Relaxed structures: HfZrSi2O8

In HfZrSi2O8, one Si atom in 4 (site 1 of 2) was replaced by B, Ga or Ge. All runs used one cell of 24 atoms, in which the atoms and the lattice relaxed.

B substituting for Si (site 1 of 2) in HfZrSi2O8 (I-4), 1 in 4, spin-polarized, relaxed in PBE (VASP):
24
Lattice="2.3525 2.3533 -5.2808 -2.3525 -2.3533 -5.2808 -4.7069 4.7084 0" pbc="T T T"
O -1.236 1.613 -8.744
O -3.471 3.095 -8.744
O -3.982 1.11 -7.124
O 0.747 1.105 -7.1
O -5.454 3.603 -7.1
O -0.725 3.598 -7.124
O -1.654 1.241 -6.048
O -3.053 3.468 -6.048
Zr 0 0 -5.272
B -2.353 2.354 -5.282
O -3.47 1.651 -4.514
O -1.237 3.057 -4.514
O 1.118 1.632 -4.447
O -5.825 3.076 -4.447
O -1.093 0.73 -3.434
O -3.614 3.978 -3.434
Si -2.346 -0.006 -2.64
Hf -4.671 2.332 -2.645
Hf -0.036 2.376 -2.645
Si -2.361 4.715 -2.64
O -0.724 1.24 -0.83
O -3.982 3.468 -0.83
Si 0 0 -0.002
Zr -2.353 2.354 -0.007
